Na3Li3MnO4 (P63mc)

The starting structure is that of Na6MnO4 (P63mc), with the Na on one of its sites replaced by Li.

VASP relaxed the atoms and the lattice in PBE+U, with PBE PAW potentials (Li_sv, O, Na_pv, Mn_pv), a 520 eV cutoff, Gaussian smearing of 0.05 eV, U = 3.9 eV on Mn d and 4×4×4 k-points along the computed cell's own vectors. r2SCAN was run once at that geometry, with no U, from the same starting spins. The spins are collinear and spin–orbit coupling is left out, so no moment has an orbital part. An atom's moment is the part within a sphere round it, so the atoms' moments needn't add up to the cell's. In a test, such moments on V to Ni lay typically 0.2 to 0.4 μB from measured ordered moments. In a test, a search of spin orders like the one below ended with antiparallel spins for three in four known antiferromagnets, and with parallel ones for seven in eight ferromagnets.

Computing times, on virtual CPUs of a shared Intel Xeon server
Method | k-points | Work | Runs | Total CPU time
PBE+U (VASP) | 4×4×4 | 1 cell of 22 atoms, relaxed | 3 | 23 min
r2SCAN (VASP) | 4×4×4 | 1 cell of 22 atoms, fixed geometry | 1 | 23 min
A total includes any relaxation, mostly from another method's geometry, and further runs for band edges, spin states, other properties or references, whose cells and meshes can differ.

A machine-learned potential finds that the relaxed structure, once disturbed, distorts and gains about 21 meV per atom or more. The PBE+U formation energy is against the pure elements, each relaxed by the same method but with no U on Mn. It includes the fitted corrections of Wang et al. (2021) that the Materials Project uses: −0.687 eV for each O and −1.668 eV for each Mn. In a test on known compounds, such values lay typically 0.05 eV per atom from measured enthalpies, and over 0.18 in one case of ten. It doesn't show whether the crystal is stable against other compounds.

The crystal is hexagonal, P63mc (No. 186), with a = 7.178 Å, c = 5.749 Å. These and the sites are of the conventional cell, and the computed one has 22 atoms.

Element | Site | Position | Spin moment in PBE+U (μB) | Spin moment in r2SCAN (μB)
Li | 6c | 0.1276, 0.2552, 0.4792 | 0.00 | 0.00
O | 2b | 1/3, 2/3, 0.4096 | 0.07 | 0.10
O | 6c | 0.3400, 0.1700, 0.3516 | 0.04 | 0.07
Na | 6c | 0.0685, 0.5343, 0.1454 | 0.00 | 0.01
Mn | 2b | 2/3, 1/3, 0.2549 | 4.47 | 4.33

Net spin moment of the 22-atom cell: PBE+U gives 10.00 μB, r2SCAN gives 10.00 μB
Formation energy: PBE+U gives −1.701 eV/atom
Volume: PBE+U gives 11.66 Å³ per atom

In PBE+U the state given has parallel spins, and a gap at the computed k-points. Its spins started with sizes of 5 μB on Mn. The crystal was first relaxed from a start with parallel spins, and one other pattern of signs was then tried at that geometry. The first state is the one given. The other had antiparallel spins that cancel, and lay within 1 meV per atom of Mn of it, above or below. So small a difference leaves the true order open. The relaxation kept the symmetry of the atoms and their starting spins. Any distortions of under 0.02 Å were then averaged out.